Cubic Li4Al3GaC4 from first principles

This crystal was derived from CuGaC (F-43m; itself made from Be2C by substitution) by replacing Cu by Li, then replacing 75% of the Ga by Al in an ordered pattern.

VASP relaxed the cell in PBEsol, with PBE PAW potentials (Li_sv, C, Al, Ga_d), a 520 eV cutoff, Gaussian smearing of 0.02 eV. That geometry also served for G0W0@PBE (VASP). A copy was also relaxed with the machine-learned potential PET-OMAD-S.

Computing times, on virtual CPUs of a shared Intel Xeon server
Method | k-points | One run
PBEsol (VASP) | 5×5×5 | not given
r2SCAN+D3(BJ) (GPAW) | 5×5×5 | 57 s on 2 CPUs
G0W0@PBE (VASP) | 2×2×2 | not given
PET-OMAD-S | n/a | under 1 s on 1 CPU
One run is the wall time to compute the 12-atom cell from scratch, at fixed geometry with those k-points, plus any analysis of its bands, orbitals and charges, which differs between methods.

The G0W0@PBE gap is rough, as its k-mesh is coarse. The formation energy's elemental references include diamond-cubic C.

The crystal is cubic (P-43m). Its primitive cell in POSCAR format:
Li4Al3GaC4
1.0
0 4.9026 0
0 0 4.9026
4.9026 0 0
C Li Al Ga
4 4 3 1
Direct
0.9964 0.0036 0.9964
0.9964 0.4964 0.5036
0.5036 0.0036 0.5036
0.5036 0.4964 0.9964
0.25 0.25 0.25
0.25 0.75 0.75
0.75 0.25 0.75
0.75 0.75 0.25
0.75 0.75 0.75
0.75 0.25 0.25
0.25 0.25 0.75
0.25 0.75 0.25

Property | Method and value
Band gap (eV) | PBEsol gives 0.96, G0W0@PBE gives 1.60
Formation energy (eV/atom) | PBEsol gives −0.072, PET-OMAD-S gives −0.070
Volume per atom (Å³) | PBEsol gives 9.82, PET-OMAD-S gives 9.85
Bulk modulus (GPa) | PBEsol gives 133, PET-OMAD-S gives 132
Harmonic-mean electron mass (m_e) | PBEsol gives 0.345
Harmonic-mean hole mass (m_e) | PBEsol gives 0.49

In PBEsol the gap is nearly direct in this ordered cell; the valence edge is mainly C p. In GPAW, PBEsol gives a formation energy of −0.029 eV/atom.

At 0 K, PBEsol finds no imaginary vibration at the zone centre.